Triclinic Li2GeTe3 from first principles

This crystal was derived from Cu2SiTe3 (Imm2) by replacing Cu by Li, then replacing Si by Ge, then rearranging the Ge and Li atoms into a pattern of space group P1.

How was it computed?
GPAW relaxed the cell in PBEsol, with GPAW's PBE PAW data sets, plane waves to 450 eV, Gaussian smearing of 0.02 eV. That geometry also served for the hybrid HSE06 (our DFT code).

Computing times, on virtual CPUs of a shared AMD EPYC server
Method | k-points | One run
PBEsol (GPAW) | 4×4×4 | not given
r2SCAN (our DFT code) | 4×4×4 | 94 s on 1 CPU
HSE06 (our DFT code) | 3×3×3 | 2.1 min on 2 CPUs
HSE12 (our DFT code) | 3×3×3 | 2.2 min on 2 CPUs
One run is the wall time to compute the 12-atom cell from scratch, at fixed geometry with those k-points, plus any analysis of its bands, orbitals and charges, which differs between methods. Semilocal runs correct the energies, forces and stresses of HSE06 (our DFT code) and HSE12 (our DFT code) for a coarse k-mesh, and a single run's time leaves them out.

An atom moved by 2.0 Å as the cell relaxed, so its bonds may not be those that it was built with. The cell's proportions changed by 49% as it relaxed. Spin-orbit coupling is left out of the properties listed below, though the crystal holds Te. The HSE06 k-mesh is coarse, which can put its gap about 0.1 eV off.

What does the calculation predict?
Property | Method and value
Band gap (eV) | PBEsol gives 0.47, HSE06 gives 1.03
Formation energy (eV/atom) | PBEsol gives −0.458
Volume per atom (Å³) | PBEsol gives 27.31
Harmonic-mean electron mass (m_e) | PBEsol gives 0.497, HSE06 gives 0.509

In PBEsol the gap is indirect; the valence edge is mainly Te p; the conduction edge is mainly Te p and Ge s. AK13 in the program VASP disagrees on the harmonic-mean electron mass, giving 0.939 m_e. r2SCAN in our DFT code disagrees on the harmonic-mean electron mass, giving 0.764 m_e.

What is known of its stability?
At 0 K, r2SCAN in our DFT code finds no imaginary vibration at the zone centre. In PBEsol another ordering, of space group Cc, lies 15 meV/atom lower.

Where are the atoms?
The crystal is triclinic (P1). Its primitive cell in fractional coordinates:
a, b, c = 6.663, 8.193, 6.962 Å; α, β, γ = 91.9°, 70.55°, 68.32°
Ge 0.0709 0.9823 0.9014
Ge 0.6179 0.6961 0.0186
Li 0.5802 0.4428 0.5746
Li 0.38 0.0983 0.2843
Li 0.9968 0.443 0.2002
Li 0.9555 0.8102 0.4147
Te 0.27 0.6424 0.9707
Te 0.9298 0.1334 0.2968
Te 0.6791 0.961 0.8478
Te 0.2101 0.4602 0.4722
Te 0.9433 0.3736 0.815
Te 0.5648 0.7583 0.4021